Relaxed structures: Cr3PdN

The amount of O in Cr3PdN was varied, by putting it in place of one N atom in cells of 40 and 20 atoms. In each cell the atoms and the lattice relaxed.

Cr3PdN (Pm-3m), not the ground state, relaxed in LDA (Quantum ESPRESSO) (doubtful):
{"group": "Pm-3m", "cell": {"a": 3.759}, "sites": [["Cr", "3c", 0, 0.5, 0.5], ["N", "1b", 0.5, 0.5, 0.5], ["Pd", "1a", 0, 0, 0]]}

Cr3PdN (Pm-3m), not the ground state, relaxed in r2SCAN (VASP) (doubtful):
{"group": "Pm-3m", "cell": {"a": 3.814}, "sites": [["Cr", "3c", 0, 0.5, 0.5], ["N", "1b", 0.5, 0.5, 0.5], ["Pd", "1a", 0, 0, 0]]}

Cr3PdN (Pm-3m), not the ground state, relaxed in HISS (our DFT code) (doubtful):
{"group": "Pm-3m", "cell": {"a": 3.806}, "sites": [["Cr", "3c", 0, 0.5, 0.5], ["N", "1b", 0.5, 0.5, 0.5], ["Pd", "1a", 0, 0, 0]]}

O substituting for N in Cr3PdN (Pm-3m), 12.5% O, not the ground state, relaxed in PBEsol (our DFT code) (doubtful):
{"group": "R-3m", "cell": {"a": 10.711, "c": 13.119}, "sites": [["Cr", "18h", 0.0833, 0.1666, 0.4169], ["Cr", "18h", 0.0844, 0.1687, 0.9152], ["Cr", "36i", 0.0005, 0.2501, 0.2499], ["N", "3b", 0, 0, 0.5], ["N", "9d", 0, 0.5, 0.5], ["N", "9e", 0, 0.5, 0], ["O", "3a", 0, 0, 0], ["Pd", "6c", 0, 0, 0.2502], ["Pd", "18h", 0.0001, 0.5001, 0.7497]]}

O substituting for N in Cr3PdN (Pm-3m), 12.5% O, not the ground state, relaxed in HSE06 (our DFT code) (doubtful):
{"group": "R-3m", "cell": {"a": 10.722, "c": 13.131}, "sites": [["Cr", "18h", 0.0835, 0.167, 0.9167], ["Cr", "18h", 0.0843, 0.1685, 0.4156], ["Cr", "36i", 0, 0.25, 0.2501], ["N", "3a", 0, 0, 0], ["N", "9d", 0, 0.5, 0.5], ["N", "9e", 0, 0.5, 0], ["O", "3b", 0, 0, 0.5], ["Pd", "6c", 0, 0, 0.2495], ["Pd", "18h", 0.0004, 0.5002, 0.75]]}

O substituting for N in Cr3PdN (Pm-3m), 12.5% O, not the ground state, relaxed in HISS (our DFT code) (doubtful):
{"group": "R-3m", "cell": {"a": 10.772, "c": 13.192}, "sites": [["Cr", "18h", 0.0833, 0.1665, 0.9167], ["Cr", "18h", 0.0843, 0.1685, 0.4158], ["Cr", "36i", 0.0001, 0.2501, 0.75], ["N", "3a", 0, 0, 0], ["N", "9d", 0, 0.5, 0.5], ["N", "9e", 0, 0.5, 0], ["O", "3b", 0, 0, 0.5], ["Pd", "6c", 0, 0, 0.2501], ["Pd", "18h", 0.0002, 0.5001, 0.2499]]}

O substituting for N in Cr3PdN (Pm-3m), 25% O, not the ground state, relaxed in PBEsol (our DFT code) (doubtful):
{"group": "R-3m", "cell": {"a": 10.721, "c": 6.558}, "sites": [["Cr", "18g", 0, 0.25, 0.5], ["Cr", "18h", 0.0844, 0.1688, 0.1689], ["N", "9e", 0, 0.5, 0], ["O", "3a", 0, 0, 0], ["Pd", "3b", 0, 0, 0.5], ["Pd", "9d", 0, 0.5, 0.5]]}

O substituting for N in Cr3PdN (Pm-3m), 25% O, not the ground state, relaxed in LDA (Quantum ESPRESSO) (doubtful):
{"group": "R-3m", "cell": {"a": 10.637, "c": 6.514}, "sites": [["Cr", "18g", 0, 0.2501, 0.5], ["Cr", "18h", 0.0844, 0.1688, 0.1684], ["N", "9e", 0, 0.5, 0], ["O", "3a", 0, 0, 0], ["Pd", "3b", 0, 0, 0.5], ["Pd", "9d", 0, 0.5, 0.5]]}

O substituting for N in Cr3PdN (Pm-3m), 25% O, not the ground state, relaxed in r2SCAN (VASP) (doubtful):
{"group": "R-3m", "cell": {"a": 10.795, "c": 6.611}, "sites": [["Cr", "18f", 0, 0.2497, 0], ["Cr", "18h", 0.0843, 0.1686, 0.6693], ["N", "9d", 0, 0.5, 0.5], ["O", "3b", 0, 0, 0.5], ["Pd", "3a", 0, 0, 0], ["Pd", "9e", 0, 0.5, 0]]}

O substituting for N in Cr3PdN (Pm-3m), 25% O, not the ground state, relaxed in HSE06 (our DFT code) (doubtful):
{"group": "Im-3m", "cell": {"a": 7.584}, "sites": [["Cr", "12d", 0, 0.25, 0.5], ["Cr", "12e", 0, 0, 0.2535], ["N", "6b", 0, 0, 0.5], ["O", "2a", 0, 0, 0], ["Pd", "8c", 0.25, 0.25, 0.25]]}

O substituting for N in Cr3PdN (Pm-3m), 25% O, not the ground state, relaxed in HISS (our DFT code) (doubtful):
{"group": "R-3m", "cell": {"a": 10.778, "c": 6.602}, "sites": [["Cr", "18f", 0, 0.2499, 0], ["Cr", "18h", 0.0842, 0.1684, 0.6684], ["N", "9d", 0, 0.5, 0.5], ["O", "3b", 0, 0, 0.5], ["Pd", "3a", 0, 0, 0], ["Pd", "9e", 0, 0.5, 0]]}
